Computed properties of Rh3Ag2In (P4/mmm)

Rh3Ag2In was derived from Rh3Zn2In (P4/mmm) by replacing Zn by Ag.

How was it computed?
Our DFT code relaxed the cell in r2SCAN, with our DFT code's soft PAW datasets, plane waves to 500 eV, Gaussian smearing of 0.1 eV. That geometry also served for PBEsol+SOC (VASP). A copy was also relaxed with PBEsol (our DFT code).

Computing times, on virtual CPUs of a shared Intel Xeon server
Method | k-points | One run
r2SCAN (our DFT code) | 12×12×4 | 92 s on 4 CPUs
PBEsol (our DFT code) | 12×12×4 | 2.3 min on 2 CPUs
PBEsol+SOC (VASP) | 12×12×4 | not given
r2SCAN (our DFT code, second run) | 12×12×4 | 93 s on 2 CPUs
One run is the wall time to compute the 6-atom cell from scratch, at fixed geometry with those k-points, plus any analysis of its bands, orbitals and charges, which differs between methods.

A machine-learned potential finds that this structure, once disturbed, distorts and gains at least 23 meV per atom. r2SCAN tends to overstate a metal's moments. Bulk Rh3Ag2In was computed with parallel spins. At its relaxed geometry under PBEsol, one antiparallel start ends within 15 meV per magnetic atom, so the true order is left open. That test may not hold for r2SCAN, which finds much larger moments.

Where are the atoms?
data_Rh3Ag2In
_symmetry_space_group_name_H-M 'P4/mmm'
_symmetry_Int_Tables_number 123
_cell_length_a 3.182
_cell_length_b 3.182
_cell_length_c 9.434
_cell_angle_alpha 90
_cell_angle_beta 90
_cell_angle_gamma 90
loop_
_atom_site_label
_atom_site_fract_x
_atom_site_fract_y
_atom_site_fract_z
Ag1 0.5 0.5 0.1633
Rh1 0 0 0
Rh2 0 0 0.3361
In1 0.5 0.5 0.5

What does the calculation predict?
Method | Formation energy (eV/atom) | Spin moment per atom (μB) | Volume per atom (Å³) | Bulk modulus (GPa)
r2SCAN | 0.098 | 0.30 | 15.92 | 160
PBEsol | 0.148 | 0.19 | 15.52 | 177
PBEsol+SOC | n/a | 0.21 | n/a | n/a

It has no band gap in r2SCAN, and the states at the Fermi level are mainly Rh d.

What is known of its stability?
At 0 K, the machine-learned potential SevenNet-0 finds no imaginary vibration in a supercell of 24 atoms. In r2SCAN it is unstable against its elements.